Na2MnTeO6 (R3)

The starting structure is a calculated one, made by putting other elements into a structure from the Materials Project or the Crystallography Open Database and relaxing it with the learned potential PET-OMat.

VASP relaxed the cell in r2SCAN, with PBE PAW potentials (O, Na_pv, Mn_pv, Te), a 520 eV cutoff, Gaussian smearing of 0.02 eV. That geometry also served for the hybrid HSE06 (VASP). A copy was also relaxed with PBEsol (GPAW).

Computing times, on virtual CPUs of a shared Intel Xeon server
Method | k-points | One run
r2SCAN (VASP) | 6×6×6 | not given
r2SCAN (GPAW) | 6×6×6 | 5.6 min on 8 CPUs
PBEsol (GPAW) | 6×6×6 | 2 min on 8 CPUs
LAK (VASP) | 6×6×6 | not given
TM (VASP) | 6×6×6 | not given
M08-HX (VASP) | 3×3×3 | not given
HSE06 (VASP) | 3×3×3 | not given
One run is the wall time to compute the 10-atom cell from scratch, at fixed geometry with those k-points, plus any analysis of its bands, orbitals and charges, which differs between methods.

Spin-orbit coupling is left out of the properties listed below, though the crystal holds Te. The formation energy's elemental references include antiferromagnetic fcc Mn. The spins were started parallel.

Trigonal, R3 (No. 146, hexagonal axes), with a = 5.108 Å, c = 15.788 Å
O 9b (0.0100, 0.3880, 0.0694), 9b (0.6190, 0.0044, 0.2062)
Na 3a (0, 0, 0.9979), 3a (0, 0, 0.2810)
Mn 3a (0, 0, 0.4754)
Te 3a (0, 0, 0.8007)

Property | Method and value
Band gap (eV) | r2SCAN gives 2.29, HSE06 gives 3.94, PBEsol gives 1.13
Formation energy (eV/atom) | r2SCAN gives −1.804, PBEsol gives −1.612
Spin moment per atom (μB) | r2SCAN gives 0.30, HSE06 gives 0.30, PBEsol gives 0.30
Volume per atom (Å³) | r2SCAN gives 11.89, PBEsol gives 12.05
Harmonic-mean hole mass (m_e) | r2SCAN gives 4.99, PBEsol gives 5.65

In r2SCAN the valence edge is mainly O p and Mn d; the conduction edge is mainly Mn d. M08-HX typically makes a semiconductor's gap 2.1 eV too wide. The hybrid M08-HX in the program VASP disagrees on the band gap, giving 6.99 eV.

A sample of this composition has been made, with a cell that fits R-3 (Xu et al., 2023).